Relaxed structures: MoAgCl6

In MoAgCl6, one Mo atom in 4 was replaced by Nb or Ta. All runs used one cell of 32 atoms, in which the atoms and the lattice relaxed.

MoAgCl6 (R-3), spin-polarized, relaxed in r2SCAN (VASP):
{"group": "R-3", "cell": {"a": 6.187, "c": 17.102}, "sites": [["Ag", "3a", 0, 0, 0], ["Cl", "18f", 0.0143, 0.3667, 0.0881], ["Mo", "3b", 0, 0, 0.5]]}

Nb substituting for Mo in MoAgCl6 (R-3), 1 in 4, spin-polarized, relaxed in r2SCAN (VASP):
{"group": "R-3", "cell": {"a": 12.441, "c": 17.186}, "sites": [["Ag", "3a", 0, 0, 0], ["Ag", "9e", 0, 0.5, 0], ["Cl", "18f", 0.007, 0.6578, 0.5787], ["Cl", "18f", 0.0089, 0.1838, 0.9116], ["Cl", "18f", 0.0104, 0.1607, 0.5789], ["Cl", "18f", 0.0167, 0.8409, 0.7553], ["Mo", "9d", 0, 0.5, 0.5], ["Nb", "3b", 0, 0, 0.5]]}

Nb substituting for Mo in MoAgCl6 (R-3), 1 in 4, spin-polarized, relaxed in PBEsol (VASP):
{"group": "R-3", "cell": {"a": 12.257, "c": 16.853}, "sites": [["Ag", "3a", 0, 0, 0], ["Ag", "9e", 0, 0.5, 0], ["Cl", "18f", 0.0065, 0.1817, 0.9119], ["Cl", "18f", 0.0075, 0.6829, 0.9132], ["Cl", "18f", 0.0108, 0.1627, 0.58], ["Cl", "18f", 0.0147, 0.8412, 0.7546], ["Mo", "9d", 0, 0.5, 0.5], ["Nb", "3b", 0, 0, 0.5]]}

Ta substituting for Mo in MoAgCl6 (R-3), 1 in 4, spin-polarized, relaxed in r2SCAN (VASP):
{"group": "R-3", "cell": {"a": 12.453, "c": 17.193}, "sites": [["Ag", "3a", 0, 0, 0], ["Ag", "9e", 0, 0.5, 0], ["Cl", "18f", 0.0063, 0.6569, 0.5791], ["Cl", "18f", 0.0091, 0.1838, 0.9115], ["Cl", "18f", 0.0124, 0.161, 0.5786], ["Cl", "18f", 0.016, 0.84, 0.7556], ["Mo", "9d", 0, 0.5, 0.5], ["Ta", "3b", 0, 0, 0.5]]}

Ta substituting for Mo in MoAgCl6 (R-3), 1 in 4, spin-polarized, relaxed in PBEsol (VASP):
{"group": "R-3", "cell": {"a": 12.271, "c": 16.869}, "sites": [["Ag", "3a", 0, 0, 0], ["Ag", "9e", 0, 0.5, 0], ["Cl", "18f", 0.0067, 0.1816, 0.9117], ["Cl", "18f", 0.0077, 0.6581, 0.5803], ["Cl", "18f", 0.0128, 0.1631, 0.5797], ["Cl", "18f", 0.0139, 0.84, 0.755], ["Mo", "9d", 0, 0.5, 0.5], ["Ta", "3b", 0, 0, 0.5]]}
